Relaxed structures: Mg2Ge

Hydrostatic pressure was applied to Mg2Ge. The atoms and the lattice relaxed at each pressure.

Mg2Ge (Fm-3m), relaxed in LDA (CP2K):
{"group": "Fm-3m", "cell": {"a": 6.345}, "sites": [["Ge", "4a", 0, 0, 0], ["Mg", "8c", 0.25, 0.25, 0.25]]}

Mg2Ge (Fm-3m), at 1.5 GPa, relaxed in PBEsol (Quantum ESPRESSO):
{"group": "Fm-3m", "cell": {"a": 6.306}, "sites": [["Ge", "4a", 0, 0, 0], ["Mg", "8c", 0.25, 0.25, 0.25]]}

Mg2Ge (Fm-3m), at 1.5 GPa, relaxed in PBE (VASP):
{"group": "Fm-3m", "cell": {"a": 6.354}, "sites": [["Ge", "4a", 0, 0, 0], ["Mg", "8c", 0.25, 0.25, 0.25]]}

Mg2Ge (Fm-3m), at 1.5 GPa, relaxed in LDA (CP2K):
{"group": "Fm-3m", "cell": {"a": 6.289}, "sites": [["Ge", "4a", 0, 0, 0], ["Mg", "8c", 0.25, 0.25, 0.25]]}

Mg2Ge (Fm-3m), at 3 GPa, relaxed in PBEsol (Quantum ESPRESSO):
{"group": "Fm-3m", "cell": {"a": 6.255}, "sites": [["Ge", "4a", 0, 0, 0], ["Mg", "8c", 0.25, 0.25, 0.25]]}

Mg2Ge (Fm-3m), at 3 GPa, relaxed in PBE (VASP):
{"group": "Fm-3m", "cell": {"a": 6.301}, "sites": [["Ge", "4a", 0, 0, 0], ["Mg", "8c", 0.25, 0.25, 0.25]]}

Mg2Ge (Fm-3m), at 3 GPa, relaxed in LDA (CP2K):
{"group": "Fm-3m", "cell": {"a": 6.239}, "sites": [["Ge", "4a", 0, 0, 0], ["Mg", "8c", 0.25, 0.25, 0.25]]}

Mg2Ge (Fm-3m), at 4.5 GPa, relaxed in PBEsol (Quantum ESPRESSO):
{"group": "Fm-3m", "cell": {"a": 6.209}, "sites": [["Ge", "4a", 0, 0, 0], ["Mg", "8c", 0.25, 0.25, 0.25]]}

Mg2Ge (Fm-3m), at 4.5 GPa, relaxed in PBE (VASP):
{"group": "Fm-3m", "cell": {"a": 6.253}, "sites": [["Ge", "4a", 0, 0, 0], ["Mg", "8c", 0.25, 0.25, 0.25]]}

Mg2Ge (Fm-3m), at 4.5 GPa, relaxed in LDA (CP2K):
{"group": "Fm-3m", "cell": {"a": 6.194}, "sites": [["Ge", "4a", 0, 0, 0], ["Mg", "8c", 0.25, 0.25, 0.25]]}
